Relaxed structures: GeC

The crystal structure of GeC was changed from R-3m to P63mc (form 1), rocksalt or P63mc (form 2). The composition was held, and the atoms and the lattice relaxed within each structure's symmetry.

GeC (P63mc), started as P63mc (form 1), relaxed in LDA (Quantum ESPRESSO):
{"group": "P6_3mc", "cell": {"a": 3.198, "c": 10.487}, "sites": [["C", "2a", 0, 0, 0.0007], ["C", "2b", "1/3", "2/3", 0.2499], ["Ge", "2a", 0, 0, 0.1876], ["Ge", "2b", "1/3", "2/3", 0.4379]]}

GeC (Fm-3m), relaxed in LDA (Quantum ESPRESSO):
{"group": "Fm-3m", "cell": {"a": 4.311}, "sites": [["C", "4b", 0, 0, 0.5], ["Ge", "4a", 0, 0, 0]]}
